Computed properties of Ta3Nb3P2N4 (P1)

Ta3Nb3P2N4 was built from TaNbP2 (C2; itself made from NbP by substitution) by replacing 66.7% of the P by N in an ordered pattern.

Structure relaxed by PBE in the program VASP. Relaxed separately: the machine-learned potential PET-OMAD-S.

Computing times, on virtual CPUs of a shared server
Method | k-points | One run
PBE (VASP) | 8×8×5 | 4.1 min on 8 CPUs
LAK (VASP) | 8×8×5 | 5.6 min on 12 CPUs
PET-OMAD-S | n/a | under 1 s on 1 CPU
One run is the wall time to compute the 12-atom cell from scratch, at fixed geometry with those k-points, plus any analysis of its bands, orbitals and charges, which differs between methods.

The formation energy's elemental references include orthorhombic P.

Triclinic, P1 (No. 1), with a = 4.324 Å, b = 5.836 Å, c = 6.871 Å, α = 83.4°, β = 71.7°, γ = 68.3°
N (0.070, 0.839, 0.997), (0.984, 0.334, 0.173), (0.345, 0.333, 0.497), (0.758, 0.838, 0.666)
P (0.420, 0.830, 0.332), (0.667, 0.332, 0.834)
Nb (0.492, 0.991, 0.990), (0.397, 0.490, 0.177), (0.074, 0.522, 0.834)
Ta (0.824, 0.021, 0.333), (0.780, 0.489, 0.490), (0.184, 0.990, 0.676)

Ta has 4 N at 2.24 to 2.44 and 2 P at 2.40 to 2.42 Å; Nb has 4 N at 2.26 to 2.46 and 2 P at 2.39 to 2.41 Å.

At 0 K, PET-OMAD-S finds no imaginary vibration at the zone centre. Its PBE energy of mixing from TaNbP2 and TaNbN2 in the C2 structure is +289 meV/atom.

Property | PBE | PET-OMAD-S
Formation energy (eV/atom) | −0.800 | −0.935
Volume per atom (Å³) | 12.75 | 12.44
Bulk modulus (GPa) | n/a | 256

It has no band gap in PBE.